Relaxed structures: LaNi2GeSb

Films of LaNi2GeSb with (110) faces were cut to different thicknesses. Each has the bulk's composition, and bare surfaces. Indices refer to the conventional cell of the ordered crystal (Cmme). On the tetragonal axes of the simpler crystal in which Ni and La aren't told apart, (110) is of the type {100}. The in-plane lattice was held at the bulk's, and all atoms relaxed.

The (110) surface of LaNi2GeSb (P4/nmm), 4.3 Å film, relaxed in r2SCAN:
10
Lattice="9.9499 0 0 0 4.3192 0 0 0 15.1409" pbc="T T F"
Sb 8.604 0.006 6.135
Ge 4.998 2.164 6.39
La 2.575 0.006 6.733
Ni 6.094 0.004 6.661
Ni 9.675 2.166 7.041
Ni 0.275 0.006 8.1
La 7.375 2.166 8.408
Ni 3.856 2.168 8.48
Ge 4.952 0.008 8.751
Sb 1.346 2.166 9.006

The (110) surface of LaNi2GeSb (P4/nmm), 4.3 Å film, relaxed in PBEsol:
10
Lattice="9.8506 0 0 0 4.2813 0 0 0 15.1409" pbc="T T F"
Sb 8.539 0.006 6.116
Ge 4.947 2.146 6.396
Ni 6.058 0.005 6.669
La 2.529 0.006 6.764
Ni 9.615 2.147 7.01
Ni 0.236 0.006 8.131
La 7.322 2.147 8.377
Ni 3.792 2.148 8.472
Ge 4.904 0.007 8.745
Sb 1.311 2.147 9.025

The (110) surface of LaNi2GeSb (P4/nmm), 6.4 Å film, relaxed in r2SCAN:
15
Lattice="9.9499 0 0 0 4.3192 0 0 0 17.2819" pbc="T T F"
Sb 8.625 0.008 6.325
Ge 5.014 2.168 6.398
La 2.661 0.008 6.498
Ni 6.045 0.008 6.621
Ni 9.764 2.168 6.849
Ni 0.006 0.008 8.641
Ge 4.903 0.008 8.641
Sb 1.459 2.168 8.641
Ni 3.922 2.168 8.641
La 7.422 2.168 8.641
Ni 9.764 2.168 10.432
Ni 6.045 0.008 10.661
La 2.661 0.008 10.784
Ge 5.014 2.168 10.884
Sb 8.625 0.008 10.957

The (110) surface of LaNi2GeSb (P4/nmm), 6.4 Å film, relaxed in PBEsol:
15
Lattice="9.8506 0 0 0 4.2813 0 0 0 17.2819" pbc="T T F"
Sb 8.535 0.008 6.337
Ge 4.962 2.149 6.417
La 2.598 0.008 6.521
Ni 5.995 0.008 6.621
Ni 9.688 2.149 6.836
Ge 4.857 0.008 8.641
Ni 9.849 0.008 8.641
Sb 1.448 2.149 8.641
Ni 3.888 2.149 8.641
La 7.366 2.149 8.641
Ni 9.688 2.149 10.446
Ni 5.995 0.008 10.66
La 2.598 0.008 10.761
Sb 8.535 0.008 10.945
Ge 4.962 2.149 10.865

The (110) surface of LaNi2GeSb (P4/nmm), 8.6 Å film, relaxed in r2SCAN:
20
Lattice="9.9499 0 0 0 4.3192 0 0 0 19.4228" pbc="T T F"
Sb 8.587 0.01 6.147
Ge 4.887 2.17 6.408
La 2.57 0.01 6.623
Ni 5.987 0.01 6.59
Ni 9.73 2.17 6.826
Ni 0.019 0.01 8.304
La 7.381 2.17 8.465
Ge 4.926 0.01 8.666
Ni 3.826 2.17 8.668
Sb 1.278 2.17 8.824
Sb 8.672 0.01 10.599
Ni 6.124 0.01 10.755
Ge 5.024 2.17 10.757
La 2.569 0.01 10.958
Ni 9.931 2.17 11.119
Ni 0.22 0.01 12.597
Ni 3.963 2.17 12.833
La 7.38 2.17 12.8
Ge 5.063 0.01 13.015
Sb 1.363 2.17 13.276

The (110) surface of LaNi2GeSb (P4/nmm), 8.6 Å film, relaxed in PBEsol:
20
Lattice="9.8506 0 0 0 4.2813 0 0 0 19.4228" pbc="T T F"
Sb 8.495 0.01 6.156
Ge 4.833 2.151 6.442
Ni 5.942 0.01 6.603
La 2.507 0.01 6.66
Ni 9.66 2.151 6.825
Ni 0.012 0.01 8.306
La 7.319 2.151 8.476
Ge 4.875 0.01 8.675
Ni 3.772 2.151 8.673
Sb 1.256 2.151 8.855
Sb 8.594 0.01 10.567
Ni 6.079 0.01 10.75
Ge 4.975 2.151 10.748
La 2.532 0.01 10.947
Ni 9.839 2.151 11.117
Ni 0.191 0.01 12.598
Ni 3.909 2.151 12.82
La 7.344 2.151 12.763
Ge 5.018 0.01 12.981
Sb 1.356 2.151 13.267
